Relaxed structures: HfZr2TiO8

The amount of Lu in HfZr2TiO8 was varied, by putting it in place of one Zr atom (8-fold site) in cells of 48 and 24 atoms. In each cell the atoms and the lattice relaxed.

Lu substituting for Zr (8-fold site) in HfZr2TiO8 (I-4), 25% Lu, spin-polarized, relaxed in PBEsol (VASP):
24
Lattice="2.5079 2.5055 -5.2058 -2.5079 -2.5055 -5.2058 -5.0696 5.0649 0" pbc="T T T"
Ti 0 0 -10.382
Zr -2.535 2.532 -10.394
O -1.147 1.153 -9.471
O -3.923 3.912 -9.471
O -1.094 1.114 -6.862
O -3.976 3.951 -6.862
O 1.449 1.457 -6.268
O -6.519 3.608 -6.268
O -3.648 1.409 -6.123
O -1.422 3.656 -6.123
Lu 0 0 -5.229
Ti -2.535 2.532 -5.165
O -1.442 1.425 -4.161
O -3.628 3.64 -4.161
O -1.139 -1.129 -3.611
O -3.931 6.194 -3.611
O -4 1.051 -3.535
O -1.069 4.014 -3.535
Hf -2.5 0.007 -2.619
Zr -0.01 2.511 -2.607
Zr -5.06 2.554 -2.607
Hf -2.57 5.058 -2.619
O -1.517 1.496 -1.627
O -3.553 3.569 -1.627

Lu substituting for Zr (8-fold site) in HfZr2TiO8 (I-4), 25% Lu, spin-polarized, relaxed in r2SCAN (VASP):
24
Lattice="2.4844 2.4533 -5.2656 -2.4844 -2.4533 -5.2656 -5.2078 5.1452 0" pbc="T T T"
Zr -2.604 2.573 -10.512
Ti 0 0 -10.419
O -1.19 1.232 -9.607
O -4.018 3.913 -9.607
Zr -2.559 0.053 -7.867
Zr -2.649 5.092 -7.867
O -1.054 1.127 -6.976
O -4.154 4.018 -6.976
O -1.537 -1.404 -6.347
O -3.671 6.549 -6.347
O -3.565 1.39 -6.12
O -1.643 3.755 -6.12
Lu 0 0 -5.319
Ti -2.604 2.573 -5.094
O -1.425 1.41 -4.206
O -3.783 3.736 -4.206
O 1.149 1.185 -3.68
O -6.357 3.961 -3.68
O -4.026 1.166 -3.543
O -1.182 3.98 -3.543
Hf -2.511 0.011 -2.772
Hf -2.697 5.134 -2.772
O -1.659 1.496 -1.665
O -3.549 3.649 -1.665
